Relaxed structures: RuIr

In RuIr, every Ir atom was replaced by Co, Ni or Rh. Each began in the structure of RuIr, and the atoms and the lattice relaxed within its symmetry.

RuIr (R-3m), relaxed in PBEsol (VASP):
{"group": "R-3m", "cell": {"a": 2.687, "c": 26.333}, "sites": [["Ir", "6c", 0, 0, 0.1237], ["Ru", "6c", 0, 0, 0.374]]}

RuIr (R-3m), relaxed in SCAN (VASP):
{"group": "R-3m", "cell": {"a": 2.662, "c": 26.14}, "sites": [["Ir", "6c", 0, 0, 0.1238], ["Ru", "6c", 0, 0, 0.374]]}

RuCo (R-3m), spin-polarized, relaxed in PBEsol (VASP):
{"group": "R-3m", "cell": {"a": 2.599, "c": 24.739}, "sites": [["Co", "6c", 0, 0, 0.1281], ["Ru", "6c", 0, 0, 0.377]]}

RuNi (R-3m), relaxed in PBEsol (VASP):
{"group": "R-3m", "cell": {"a": 2.607, "c": 24.668}, "sites": [["Ni", "6c", 0, 0, 0.1271], ["Ru", "6c", 0, 0, 0.3763]]}

RuRh (R-3m), relaxed in PBEsol (VASP) (doubtful):
{"group": "R-3m", "cell": {"a": 2.667, "c": 26.147}, "sites": [["Rh", "6c", 0, 0, 0.124], ["Ru", "6c", 0, 0, 0.374]]}

RuRh (R-3m), relaxed in SCAN (VASP):
{"group": "R-3m", "cell": {"a": 2.66, "c": 26.093}, "sites": [["Rh", "6c", 0, 0, 0.1236], ["Ru", "6c", 0, 0, 0.3735]]}

RuCo (R-3m), held on the lattice of RuIr, spin-polarized, relaxed in PBEsol (VASP):
{"group": "R-3m", "cell": {"a": 2.687, "c": 26.333}, "sites": [["Co", "6c", 0, 0, 0.1284], ["Ru", "6c", 0, 0, 0.3742]]}
